Relaxed structures: Ta4W3Mo

One point defect at a time was put into Ta4W3Mo: Ta vacancy (next to 8 W); W vacancy (site 2 of 2). The perfect cell has 32 atoms. Its lattice was held, and the atoms relaxed.

Ta4W3Mo (Pmmm), relaxed in r2SCAN:
{"group": "Pmmm", "cell": {"a": 3.223, "b": 4.56, "c": 9.116}, "sites": [["Mo", "1h", 0.5, 0.5, 0.5], ["Ta", "1a", 0, 0, 0], ["Ta", "1c", 0, 0, 0.5], ["Ta", "2r", 0, 0.5, 0.251], ["W", "1f", 0.5, 0.5, 0], ["W", "2s", 0.5, 0, 0.2494]]}

Ta4W3Mo (Pmmm), relaxed in PBEsol:
{"group": "Pmmm", "cell": {"a": 3.203, "b": 4.534, "c": 9.065}, "sites": [["Mo", "1h", 0.5, 0.5, 0.5], ["Ta", "1a", 0, 0, 0], ["Ta", "1c", 0, 0, 0.5], ["Ta", "2r", 0, 0.5, 0.2511], ["W", "1f", 0.5, 0.5, 0], ["W", "2s", 0.5, 0, 0.2496]]}

A neutral Ta vacancy (next to 8 W) in Ta4W3Mo (Pmmm), 32-atom cell, relaxed in r2SCAN:
{"group": "Fmmm", "cell": {"a": 9.12, "b": 12.891, "c": 18.232}, "sites": [["Mo", "16k", 0.25, 0.1255, 0.25], ["Ta", "4b", 0, 0, 0.5], ["Ta", "8c", 0, 0.25, 0.25], ["Ta", "8h", 0, 0.2494, 0.5], ["Ta", "8i", 0, 0, 0.2492], ["Ta", "16j", 0.25, 0.25, 0.1247], ["Ta", "16n", 0.2487, 0, 0.3744], ["W", "16m", 0, 0.1217, 0.1209], ["W", "16m", 0, 0.1259, 0.3759], ["W", "16o", 0.2432, 0.1225, 0]]}

A neutral Ta vacancy (next to 8 W) in Ta4W3Mo (Pmmm), 32-atom cell, relaxed in PBEsol:
{"group": "Fmmm", "cell": {"a": 9.068, "b": 12.811, "c": 18.129}, "sites": [["Mo", "16k", 0.25, 0.1254, 0.25], ["Ta", "4b", 0, 0, 0.5], ["Ta", "8c", 0, 0.25, 0.25], ["Ta", "8h", 0, 0.2495, 0.5], ["Ta", "8i", 0, 0, 0.2493], ["Ta", "16j", 0.25, 0.25, 0.1247], ["Ta", "16n", 0.2492, 0, 0.3745], ["W", "16m", 0, 0.122, 0.1214], ["W", "16m", 0, 0.1258, 0.3757], ["W", "16o", 0.2438, 0.1227, 0]]}

A neutral W vacancy (site 2 of 2) in Ta4W3Mo (Pmmm), 32-atom cell, relaxed in r2SCAN:
{"group": "Fmm2", "cell": {"a": 9.12, "b": 12.891, "c": 18.232}, "sites": [["Mo", "8b", 0.25, 0.25, 0.374], ["Mo", "8d", 0.2491, 0, 0.8753], ["Ta", "8c", 0, 0.1224, 0.1279], ["Ta", "8c", 0, 0.1229, 0.3725], ["Ta", "8c", 0, 0.1256, 0.8744], ["Ta", "8c", 0, 0.1258, 0.6255], ["Ta", "16e", 0.2442, 0.1231, 0.2504], ["Ta", "16e", 0.2499, 0.1254, 0.4994], ["W", "4a", 0, 0, 0.0012], ["W", "4a", 0, 0, 0.4994], ["W", "4a", 0, 0, 0.7496], ["W", "8b", 0.25, 0.25, 0.126], ["W", "8c", 0, 0.2478, 0.7498], ["W", "8c", 0, 0.2499, 0.0004], ["W", "8d", 0.2484, 0, 0.6245]]}

A neutral W vacancy (site 2 of 2) in Ta4W3Mo (Pmmm), 32-atom cell, relaxed in PBEsol:
{"group": "Fmm2", "cell": {"a": 9.068, "b": 12.811, "c": 18.129}, "sites": [["Mo", "8b", 0.25, 0.25, 0.374], ["Mo", "8d", 0.2491, 0, 0.8754], ["Ta", "8c", 0, 0.1225, 0.1278], ["Ta", "8c", 0, 0.123, 0.3725], ["Ta", "8c", 0, 0.1255, 0.8744], ["Ta", "8c", 0, 0.1257, 0.6255], ["Ta", "16e", 0.2444, 0.1231, 0.2505], ["Ta", "16e", 0.25, 0.1254, 0.4994], ["W", "4a", 0, 0, 0.0011], ["W", "4a", 0, 0, 0.4994], ["W", "4a", 0, 0, 0.7498], ["W", "8b", 0.25, 0.25, 0.1259], ["W", "8c", 0, 0.2479, 0.7498], ["W", "8c", 0, 0.2499, 0.0003], ["W", "8d", 0.2486, 0, 0.6245]]}
